Magnetic moments of TmErCo12P7 (P-6)

The starting structure is that of Tm2Ni12P7 (P-6), with the Tm on one of its sites replaced by Er, and Ni replaced by Co.

Method
VASP relaxed the atoms and the lattice in PBE, with PBE PAW potentials (P, Co, Er_3, Tm_3), a 520 eV cutoff, Gaussian smearing of 0.1 eV and 4×4×8 k-points along the computed cell's own vectors. The spins are collinear and spin–orbit coupling is left out, so no moment has an orbital part. An atom's moment is the part within a sphere round it, so the atoms' moments needn't add up to the cell's. In a test, such moments on V to Ni lay typically 0.2 to 0.4 μB from measured ordered moments. In a test, a search of spin orders like the one below ended with antiparallel spins for three in four known antiferromagnets, and with parallel ones for seven in eight ferromagnets.

Computing times, on virtual CPUs of a shared Intel Xeon server
Method | k-points | Work | Runs | Total CPU time
PBE (VASP) | 4×4×8 | 1 cell of 21 atoms, relaxed | 4 | 21 h
A total includes any relaxation, mostly from another method's geometry, and further runs for band edges, spin states, other properties or references, whose cells and meshes can differ.

The 4f electrons of Er are frozen in the core, as in Er³⁺, so no computed moment includes theirs. By Hund's rules the free ion has 9 μB, from spin and orbit together, and a crystal's field can lower that. The 4f electrons of Tm are frozen in the core, as in Tm³⁺, so no computed moment includes theirs. By Hund's rules the free ion has 7 μB, from spin and orbit together, and a crystal's field can lower that. The PBE formation energy is against the pure elements, each relaxed by the same method, and has no fitted corrections. In a test on known compounds, such values lay typically 0.05 eV per atom from measured enthalpies, and over 0.18 in one case of ten. It doesn't show whether the crystal is stable against other compounds.

Results
Net spin moment of the 21-atom cell, without the 4f electrons of Er and Tm: PBE gives 4.90 μB
Formation energy: PBE gives −0.821 eV/atom
Volume: PBE gives 11.88 Å³ per atom

In PBE the state given has parallel spins, and no gap or one of under 0.1 eV. Its spins started with sizes of 2.5 μB on Co. The crystal was first relaxed from a start with parallel spins, and two other patterns of signs were then tried at that geometry. The first state is the one given. The nearest other had antiparallel spins that don't cancel, with a net moment of 2.23 μB for this cell, and lay 10 meV per atom of Co above it. An order that wasn't tried may lie lower. The relaxation kept the symmetry of the atoms and their starting spins. Any distortions of under 0.02 Å were then averaged out.

Structure
The crystal is hexagonal, P-6 (No. 174), with a = 8.984 Å, c = 3.567 Å. These and the sites are of the conventional cell, and the computed one has 21 atoms.

Element | Site | Position | Spin moment in PBE, without the 4f electrons of Er and Tm (μB)
P | 1d | 1/3, 2/3, 1/2 | −0.02
P | 3k | 0.2194, 0.2592, 1/2 | 0.00
P | 3j | 0.4456, 0.0701, 0 | 0.00
Co | 3k | 0.2728, 0.0411, 1/2 | 0.36
Co | 3k | 0.0603, 0.5477, 1/2 | 0.33
Co | 3j | 0.3860, 0.2837, 0 | 0.24
Co | 3j | 0.2009, 0.4312, 0 | 0.76
Er | 1f | 2/3, 1/3, 1/2 | −0.01
Tm | 1a | 0, 0, 0 | 0.00